Tetragonal Li2BrClF8 from first principles

Li2BrClF8 was modelled from LiBrF4 (I-4) by replacing 50% of the Br by Cl in an ordered pattern.

Our DFT code relaxed the cell in r2SCAN, with our DFT code's soft PAW datasets, plane waves to 500 eV, Gaussian smearing of 0.02 eV. That geometry also served for the hybrid HSE06 (our DFT code). A copy was also relaxed with PBEsol (our DFT code).

Computing times, on virtual CPUs of a shared AMD EPYC server
Method | k-points | One run
r2SCAN (our DFT code) | 6×4×4 | 47 s on 1 CPU
PBEsol (our DFT code) | 6×4×4 | 38 s on 1 CPU
r2SCAN+D3(BJ)-ATM (our DFT code) | 6×4×4 | 24 s on 1 CPU
TASK (VASP) | 6×4×4 | not given
HSE06 (our DFT code) | 3×3×3 | 44 s on 1 CPU
RS-DDH (our DFT code) | 3×3×3 | 57 s on 1 CPU
One run is the wall time to compute the 12-atom cell from scratch, at fixed geometry with those k-points, plus any analysis of its bands, orbitals and charges, which differs between methods. One run of RS-DDH (our DFT code) leaves out the run for its permittivity.

The formation energy's elemental references include the Br2 molecule.

data_Li2BrClF8
_symmetry_space_group_name_H-M 'P-4'
_symmetry_Int_Tables_number 81
_cell_length_a 6.324
_cell_length_b 6.324
_cell_length_c 4.422
_cell_angle_alpha 90
_cell_angle_beta 90
_cell_angle_gamma 90
loop_
_atom_site_label
_atom_site_fract_x
_atom_site_fract_y
_atom_site_fract_z
Li1 0 0.5 0.2681
F1 0.0865 0.7109 0.0007
F2 0.2304 0.4015 0.5011
Cl1 0.5 0.5 0.5
Br1 0 0 0

Li has 4 F at 1.86 to 1.89 Å; Br has 4 F at 1.91 Å; Cl has 4 F at 1.82 Å.

Property | r2SCAN | HSE06 | PBEsol
Band gap (eV) | 3.76 | 5.14 | 3.35
Formation energy (eV/atom) | −1.572 | n/a | −1.563
Volume per atom (Å³) | 14.74 | n/a | 15.77
Mean static permittivity | 5.4 | n/a | 5.0
Bulk modulus (GPa) | n/a | n/a | 9
Harmonic-mean electron mass (m_e) | 3.924 | n/a | 3.526

In r2SCAN the gap is nearly direct in this ordered cell; the valence edge is mainly Br p and F p; the conduction edge is mainly Cl p and F p. The hybrid RS-DDH in our DFT code disagrees on the band gap, giving 7.66 eV.

At 0 K, r2SCAN finds no imaginary vibration at the zone centre.